Relaxed structures: HgZn3S2Te2

In HgZn3S2Te2, every Zn atom was replaced by Mg or Mn. Each began in the structure of HgZn3S2Te2, and the atoms and the lattice relaxed within its symmetry.

HgZn3S2Te2 (R3m), relaxed in PBEsol (Quantum ESPRESSO):
{"group": "R3m", "cell": {"a": 4.099, "c": 40.98}, "sites": [["Hg", "3a", 0, 0, 0.6284], ["S", "3a", 0, 0, 0.1815], ["S", "3a", 0, 0, 0.4427], ["Te", "3a", 0, 0, 0.6951], ["Te", "3a", 0, 0, 0.9274], ["Zn", "3a", 0, 0, 0.1249], ["Zn", "3a", 0, 0, 0.3866], ["Zn", "3a", 0, 0, 0.8633]]}

HgMn3S2Te2 (Cm), held on the lattice of HgZn3S2Te2, spin-polarized, relaxed in PBEsol (Quantum ESPRESSO):
{"group": "Cm", "cell": {"a": 7.102, "b": 4.1, "c": 13.858, "beta": 99.83}, "sites": [["Hg", "2a", 0.1276, 0.5, 0.8825], ["Mn", "2a", 0.1243, 0, 0.3736], ["Mn", "2a", 0.361, 0.5, 0.5832], ["Mn", "2a", 0.3889, 0, 0.1661], ["S", "2a", 0.1828, 0, 0.5487], ["S", "2a", 0.4448, 0, 0.335], ["Te", "2a", 0.1943, 0.5, 0.0821], ["Te", "2a", 0.4263, 0.5, 0.7788]]}
